Lu2NbVCo8 (P-4m2)

This crystal was derived from ScNbCo4 (F-43m) by replacing Sc by Lu, then making a 1 + 1 superlattice of Nb and V (110) planes.

The geometry is from PBEsol (VASP, 500 eV cutoff) under symmetry constraints. Single-point runs followed with TASK (VASP). Values from the machine-learned potential MACE-MPA-0 and r2SCAN (GPAW) follow a separate relaxation.

Computing times, on virtual CPUs of a shared Intel Xeon server
Method | k-points | One run
PBEsol (VASP) | 7×7×5 | not given
TASK (VASP) | 7×7×5 | not given
r2SCAN (GPAW) | 7×7×5 | 11 min on 8 CPUs
MACE-MPA-0 | n/a | under 1 s on 1 CPU
PBEsol+DMFT (w2dynamics) | 8×8×6 | not given
One run is the wall time to compute the 12-atom cell from scratch, at fixed geometry with those k-points, plus any analysis of its bands, orbitals and charges, which differs between methods. DMFT's k-points and times are for primitive cells, which can have fewer atoms, and one run covers its bands and all the iterations of its loop.

TASK is a meta-GGA for band gaps, whose exchange depends strongly on the kinetic energy density, with LDA correlation. The density of states is a broadened average over interpolated bands, and can be 20% or more from the value at the Fermi level itself. The spins were started parallel, and another order may lie lower.

data_Lu2NbVCo8
_symmetry_space_group_name_H-M 'P-4m2'
_symmetry_Int_Tables_number 115
_cell_length_a 4.753
_cell_length_b 4.753
_cell_length_c 6.729
_cell_angle_alpha 90
_cell_angle_beta 90
_cell_angle_gamma 90
loop_
_atom_site_label
_atom_site_fract_x
_atom_site_fract_y
_atom_site_fract_z
Lu1 0 0.5 0.2574
Co1 0.5 0.2522 0.1255
Co2 0.2511 0 0.3757
V1 0.5 0.5 0.5
Nb1 0 0 0

Property | Method and value
Formation energy (eV/atom) | PBEsol gives −0.137, MACE-MPA-0 gives −0.133
Spin moment per atom (μB) | PBEsol gives 0.14, TASK gives 1.04, r2SCAN gives 1.06
Volume per atom (Å³) | PBEsol gives 12.67, MACE-MPA-0 gives 13.66
Bulk modulus (GPa) | MACE-MPA-0 gives 118
Density of states within 0.4 eV of E_F (states/eV per atom) | PBEsol gives 1.41, TASK gives 1.14, r2SCAN gives 1.02

It has no band gap in PBEsol, and the states at the Fermi level are mainly Co d. In GPAW, PBEsol converged to another spin state. Dynamical mean-field theory (PBEsol+DMFT in w2dynamics; U = 7.3 eV and J = 0.88 eV on Co d; U = 3 eV and J = 0.48 eV on Nb d; U = 4.9 eV and J = 0.64 eV on V d; no 4f states) describes the paramagnet at 600 K. Such results depend on U and J. The paramagnet is a Fermi liquid. It has a mass enhancement of 1.5 and unscreened d moments of up to 0.9 μB.

At 0 K, MACE-MPA-0 finds no imaginary vibration in a supercell of 48 atoms.